Relaxed structures: BiSb3Se2Te4

Films of BiSb3Se2Te4 with (010) faces were cut to different thicknesses. Each has the bulk's composition, and bare surfaces. Indices refer to the conventional cell of the ordered crystal (Cm). The in-plane lattice was held at the bulk's, and all atoms relaxed.

BiSb3Se2Te4 (Cm), relaxed in PBE (VASP):
{"group": "Cm", "cell": {"a": 21.498, "b": 4.276, "c": 7.409, "beta": 98.38}, "sites": [["Bi", "2a", 0.4078, 0.5, 0.2886], ["Sb", "2a", 0.0911, 0.5, 0.2118], ["Sb", "2a", 0.1028, 0, 0.7006], ["Sb", "2a", 0.3986, 0, 0.8012], ["Se", "2a", 0.1644, 0, 0.4018], ["Se", "2a", 0.3326, 0, 0.087], ["Te", "2a", 0.0008, 0.5, 0.5038], ["Te", "2a", 0.0026, 0, 0.9966], ["Te", "2a", 0.179, 0.5, 0.9081], ["Te", "2a", 0.3202, 0.5, 0.6004]]}

The (010) surface of BiSb3Se2Te4 (Cm), 4.2 Å film, relaxed in PBE (VASP):
20
Lattice="7.4078 -0.0464 0 -2.9765 21.2892 0 0 0 15.1121" pbc="T T F"
Te -1.494 17.751 5.044
Te 3.665 0.132 5.221
Sb 3.67 19.504 5.199
Sb 0.682 2.116 5.9
Se 5.921 3.546 6.297
Se 2.261 17.716 6.409
Sb 0.074 19.167 6.854
Te 0.642 14.14 7.28
Bi 2.997 12.356 7.544
Te -2.942 21.099 7.478
Bi 4.485 1.712 7.568
Te -1.454 10.454 7.634
Te 2.13 3.495 7.832
Sb 1.562 8.522 8.258
Se 3.749 7.072 8.703
Se 4.433 14.191 8.815
Sb -0.806 12.761 9.212
Sb 5.159 8.86 9.914
Te 2.177 10.776 9.891
Te -0.005 7.106 10.068

The (010) surface of BiSb3Se2Te4 (Cm), 6.3 Å film, relaxed in PBE (VASP):
30
Lattice="7.4078 -0.0464 0 -2.9765 21.2892 0 0 0 17.2242" pbc="T T F"
Te 4.099 16.385 4.732
Te 5.651 11.749 6.362
Bi 3.454 14.031 6.426
Sb 3.522 18.608 6.404
Te 0.942 19.756 6.391
Te 0.517 15.393 6.521
Sb 1.137 1.267 6.551
Se 6.281 2.306 6.566
Sb 1.382 9.436 6.606
Se 3.484 8.114 6.69
Bi 5.036 0.657 8.612
Te 2.67 2.722 8.612
Te -0.211 8.001 8.612
Sb 4.778 9.855 8.612
Te 2.202 11.495 8.612
Sb -0.425 13.362 8.612
Se 4.903 15.037 8.612
Se 2.792 17.156 8.612
Sb 0.173 17.524 8.612
Te -2.331 20.559 8.612
Se 3.484 8.114 10.534
Sb 1.382 9.436 10.618
Sb 1.137 1.267 10.673
Se 6.281 2.306 10.658
Te 0.517 15.393 10.703
Bi 3.454 14.031 10.799
Sb 3.522 18.608 10.82
Te 0.942 19.756 10.834
Te 5.651 11.749 10.862
Te 4.099 16.385 12.493

The (010) surface of BiSb3Se2Te4 (Cm), 8.4 Å film, relaxed in PBE (VASP):
40
Lattice="7.4078 -0.0464 0 -2.9765 21.2892 0 0 0 19.3363" pbc="T T F"
Se 5.916 1.55 4.123
Sb 0.746 0.3 4.696
Te 0.622 19.617 5.267
Te 2.118 2.546 5.728
Sb 3.6 18.08 5.713
Se 3.662 9.498 6.018
Bi 4.644 0.969 6.423
Te -1.699 16.243 6.44
Sb 1.498 10.831 6.778
Te -0.042 8.539 6.997
Te 4.439 20.383 7.234
Se 2.222 16.832 7.533
Sb -0.069 18.202 7.637
Te -1.493 12.584 7.744
Se 6.023 3.489 7.847
Sb 5.089 9.832 8.155
Sb 0.895 2.305 8.727
Te 2.248 4.744 9.087
Bi 3.211 14.015 9.122
Te 2.172 11.226 9.561
Te 3.66 0.581 9.776
Bi 4.699 3.371 10.214
Te 0.76 15.388 10.249
Sb -0.593 12.95 10.609
Sb 3.601 20.477 11.181
Se 4.535 14.134 11.489
Te -0.005 1.939 11.593
Sb 1.419 7.557 11.699
Se 3.711 6.188 11.804
Te 5.927 9.738 12.102
Te -1.531 19.184 12.339
Sb 2.987 0.186 12.558
Te -0.21 5.598 12.897
Bi 3.156 11.613 12.913
Se 2.174 20.142 13.318
Sb 5.088 7.435 13.623
Te 0.63 13.19 13.609
Te 2.11 8.973 14.069
Sb -0.743 10.945 14.64
Se 4.428 12.195 15.213
